Relaxed structures: SnSiC2

Films of SnSiC2 with (110) faces were cut to different thicknesses. Each has the bulk's composition, and bare surfaces. Indices refer to the conventional cell of the ordered crystal (I-42d). The in-plane lattice was held at the bulk's, and all atoms relaxed.

The (110) surface of SnSiC2 (I-42d), 5.0 Å film, relaxed in PBE (VASP):
12
Lattice="5.7394 0.0023 0 -1.8197 5.4433 0 0 0 16.6948" pbc="T T F"
Sn 1.914 2.769 6.372
C 1.77 0.55 6.515
Si -1.592 5.34 7.133
C 3.722 3.611 7.561
C 4.88 0.805 8.249
Si -0.717 2.583 8.347
Sn 1.057 5.44 8.347
C 0.925 3.283 8.445
C 3.637 3.493 9.134
Si 2.13 2.54 9.562
C 2 0.869 10.179
Sn 5.681 0.031 10.323

The (110) surface of SnSiC2 (I-42d), 6.7 Å film, relaxed in PBE (VASP):
16
Lattice="5.7394 0.0023 0 -1.8197 5.4433 0 0 0 18.372" pbc="T T F"
C 1.795 0.572 6.454
Sn 2.014 2.654 6.778
C 3.929 3.57 6.849
Si -1.626 5.354 6.978
C 4.847 0.86 8.147
Sn 2.861 0.004 8.279
Si 4.788 2.753 8.283
C 0.85 3.295 8.527
C 3.72 3.296 9.845
Sn 5.731 0.005 10.093
Si 1.918 2.752 10.089
C 1.978 0.859 10.225
Si 1.244 5.355 11.394
C 1.059 3.568 11.523
Sn -0.856 2.653 11.594
C 4.665 0.573 11.918

The (110) surface of SnSiC2 (I-42d), 8.4 Å film, relaxed in PBE (VASP):
20
Lattice="5.7394 0.0023 0 -1.8197 5.4433 0 0 0 20.0492" pbc="T T F"
C 1.806 0.578 6.411
Sn 2.042 2.654 6.768
C 3.948 3.569 6.841
Si -1.606 5.351 6.951
C 4.855 0.863 8.135
Sn 2.851 0.028 8.298
Si 4.791 2.76 8.301
C 0.861 3.306 8.514
C 3.761 3.269 9.861
Sn 5.728 0.011 10.025
Si 1.931 2.743 10.025
C 2.014 0.842 10.188
C 1.058 3.579 11.535
Si 2.823 0.026 11.748
Sn 4.799 2.733 11.751
C 4.643 0.568 11.914
Si -1.665 5.27 13.098
C 1.789 0.569 13.208
Sn 2.051 2.666 13.281
C 3.945 3.55 13.638

The (110) surface of SnSiC2 (I-42d), 10.1 Å film, relaxed in PBE (VASP):
24
Lattice="5.7394 0.0023 0 -1.8197 5.4433 0 0 0 21.7263" pbc="T T F"
C 1.809 0.568 6.439
Sn 2.044 2.644 6.779
C 3.95 3.556 6.84
Si -1.607 5.338 6.959
C 4.857 0.85 8.13
Sn 2.857 0.018 8.305
Si 4.8 2.745 8.29
C 0.863 3.301 8.518
C 3.758 3.262 9.845
Si 1.927 2.745 10.037
Sn 3.894 5.444 10.034
C 1.994 0.845 10.19
C 1.084 3.566 11.536
Si 2.837 0.023 11.689
Sn 4.804 2.722 11.693
C 4.668 0.54 11.881
C 1.773 0.58 13.208
Si 5.71 0.023 13.436
Sn 1.947 2.74 13.421
C 3.947 3.571 13.597
Si -0.697 2.617 14.767
C 4.86 0.834 14.886
Sn 1.134 5.365 14.948
C 0.899 3.29 15.287
